Relaxed structures: Mg4Rh5Ge

Films of Mg4Rh5Ge with (110) faces were cut to different thicknesses. Each has the bulk's composition, and bare surfaces. Indices refer to the conventional cell of the ordered crystal (P4/mmm). The in-plane lattice was held at the bulk's, and all atoms relaxed.

Mg4Rh5Ge (P4/mmm), relaxed in PBEsol:
{"group": "P4/mmm", "cell": {"a": 3.048, "c": 15.483}, "sites": [["Ge", "1b", 0, 0, 0.5], ["Mg", "2g", 0, 0, 0.1004], ["Mg", "2g", 0, 0, 0.2987], ["Rh", "1c", 0.5, 0.5, 0], ["Rh", "2h", 0.5, 0.5, 0.201], ["Rh", "2h", 0.5, 0.5, 0.41]]}

The (110) surface of Mg4Rh5Ge (P4/mmm), 4.3 Å film, relaxed in r2SCAN:
20
Lattice="15.4907 0 0 0 4.327 0 0 0 15.1554" pbc="T T F"
Mg 1.65 2.163 6.185
Mg 4.818 2.163 6.214
Mg 10.673 2.163 6.214
Mg 13.84 2.163 6.185
Ge 7.745 2.163 6.395
Rh 6.366 0 6.644
Rh 9.124 0 6.644
Rh 3.246 0 6.841
Rh 12.245 0 6.841
Rh 0 0 6.909
Rh 0 2.163 8.247
Rh 3.246 2.163 8.314
Rh 12.245 2.163 8.314
Rh 6.366 2.163 8.512
Rh 9.124 2.163 8.512
Ge 7.745 0 8.76
Mg 4.818 0 8.941
Mg 10.673 0 8.941
Mg 1.65 0 8.97
Mg 13.84 0 8.97

The (110) surface of Mg4Rh5Ge (P4/mmm), 4.3 Å film, relaxed in PBEsol:
20
Lattice="15.4826 0 0 0 4.3106 0 0 0 15.1554" pbc="T T F"
Mg 4.877 2.155 6.077
Mg 10.605 2.155 6.077
Mg 1.702 2.155 6.219
Mg 13.781 2.155 6.219
Ge 7.741 2.155 6.391
Rh 6.359 0 6.66
Rh 9.124 0 6.66
Rh 0 0 6.936
Rh 3.41 0 6.895
Rh 12.073 0 6.895
Rh 0 2.155 8.22
Rh 3.41 2.155 8.261
Rh 12.073 2.155 8.261
Rh 6.359 2.155 8.495
Rh 9.124 2.155 8.495
Ge 7.741 0 8.764
Mg 1.702 0 8.937
Mg 13.781 0 8.937
Mg 4.877 0 9.079
Mg 10.605 0 9.079

The (110) surface of Mg4Rh5Ge (P4/mmm), 6.5 Å film, relaxed in r2SCAN:
30
Lattice="15.4907 0 0 0 4.327 0 0 0 17.3109" pbc="T T F"
Mg 1.568 2.163 6.424
Mg 4.691 2.163 6.417
Ge 7.745 2.163 6.435
Mg 10.8 2.163 6.417
Mg 13.922 2.163 6.424
Rh 0 0 6.576
Rh 3.121 0 6.572
Rh 6.376 0 6.64
Rh 9.115 0 6.64
Rh 12.369 0 6.572
Mg 1.565 0 8.655
Mg 4.659 0 8.655
Ge 7.745 0 8.655
Mg 10.832 0 8.655
Mg 13.926 0 8.655
Rh 0 2.163 8.655
Rh 3.141 2.163 8.655
Rh 6.328 2.163 8.655
Rh 9.163 2.163 8.655
Rh 12.35 2.163 8.655
Rh 0 0 10.734
Rh 3.121 0 10.739
Rh 6.376 0 10.671
Rh 9.115 0 10.671
Rh 12.369 0 10.739
Mg 1.568 2.163 10.887
Mg 4.691 2.163 10.894
Ge 7.745 2.163 10.875
Mg 10.8 2.163 10.894
Mg 13.922 2.163 10.887

The (110) surface of Mg4Rh5Ge (P4/mmm), 6.5 Å film, relaxed in PBEsol:
30
Lattice="15.4826 0 0 0 4.3106 0 0 0 17.3109" pbc="T T F"
Mg 1.569 2.155 6.41
Mg 4.691 2.155 6.4
Ge 7.741 2.155 6.443
Mg 10.792 2.155 6.4
Mg 13.914 2.155 6.41
Rh 0 0 6.6
Rh 3.123 0 6.592
Rh 6.375 0 6.643
Rh 9.107 0 6.643
Rh 12.359 0 6.592
Mg 1.569 0 8.655
Mg 4.669 0 8.655
Ge 7.741 0 8.655
Mg 10.813 0 8.655
Mg 13.914 0 8.655
Rh 0 2.155 8.655
Rh 3.151 2.155 8.655
Rh 6.329 2.155 8.655
Rh 9.154 2.155 8.655
Rh 12.332 2.155 8.655
Rh 0 0 10.711
Rh 3.123 0 10.719
Rh 6.375 0 10.668
Rh 9.107 0 10.668
Rh 12.359 0 10.719
Mg 1.569 2.155 10.901
Mg 4.691 2.155 10.911
Ge 7.741 2.155 10.867
Mg 10.792 2.155 10.911
Mg 13.914 2.155 10.901

The (110) surface of Mg4Rh5Ge (P4/mmm), 8.6 Å film, relaxed in r2SCAN:
40
Lattice="15.4907 0 0 0 4.327 0 0 0 19.4663" pbc="T T F"
Mg 1.572 2.163 6.382
Mg 4.737 2.163 6.378
Ge 7.745 2.163 6.366
Mg 10.754 2.163 6.378
Mg 13.919 2.163 6.382
Rh 0 0 6.6
Rh 3.121 0 6.593
Rh 12.37 0 6.593
Rh 6.385 0 6.662
Rh 9.106 0 6.662
Rh 0 2.163 8.586
Rh 3.153 2.163 8.589
Rh 12.338 2.163 8.589
Mg 1.571 0 8.707
Mg 4.661 0 8.677
Ge 7.745 0 8.693
Mg 10.83 0 8.677
Mg 13.92 0 8.707
Rh 6.342 2.163 8.671
Rh 9.148 2.163 8.671
Rh 6.342 0 10.795
Rh 9.148 0 10.795
Mg 1.571 2.163 10.759
Mg 4.661 2.163 10.79
Ge 7.745 2.163 10.774
Mg 10.83 2.163 10.79
Mg 13.92 2.163 10.759
Rh 0 0 10.88
Rh 3.153 0 10.877
Rh 12.338 0 10.877
Rh 6.385 2.163 12.805
Rh 9.106 2.163 12.805
Rh 0 2.163 12.866
Rh 3.121 2.163 12.874
Rh 12.37 2.163 12.874
Mg 1.572 0 13.084
Mg 4.737 0 13.088
Ge 7.745 0 13.1
Mg 10.754 0 13.088
Mg 13.919 0 13.084

The (110) surface of Mg4Rh5Ge (P4/mmm), 8.6 Å film, relaxed in PBEsol:
40
Lattice="15.4826 0 0 0 4.3106 0 0 0 19.4663" pbc="T T F"
Mg 1.576 2.155 6.335
Mg 4.741 2.155 6.343
Mg 10.741 2.155 6.343
Mg 13.907 2.155 6.335
Ge 7.741 2.155 6.384
Rh 3.122 0 6.644
Rh 12.361 0 6.644
Rh 0 0 6.671
Rh 6.383 0 6.675
Rh 9.1 0 6.675
Rh 0 2.155 8.542
Rh 3.162 2.155 8.551
Rh 12.321 2.155 8.551
Mg 1.579 0 8.749
Mg 4.67 0 8.7
Ge 7.741 0 8.704
Mg 10.812 0 8.7
Mg 13.903 0 8.749
Rh 6.342 2.155 8.666
Rh 9.14 2.155 8.666
Mg 1.579 2.155 10.718
Mg 13.903 2.155 10.718
Rh 6.342 0 10.8
Rh 9.14 0 10.8
Mg 4.67 2.155 10.767
Ge 7.741 2.155 10.763
Mg 10.812 2.155 10.767
Rh 0 0 10.925
Rh 3.162 0 10.915
Rh 12.321 0 10.915
Rh 0 2.155 12.796
Rh 3.122 2.155 12.823
Rh 6.383 2.155 12.792
Rh 9.1 2.155 12.792
Rh 12.361 2.155 12.823
Mg 1.576 0 13.132
Mg 4.741 0 13.124
Ge 7.741 0 13.083
Mg 10.741 0 13.124
Mg 13.907 0 13.132
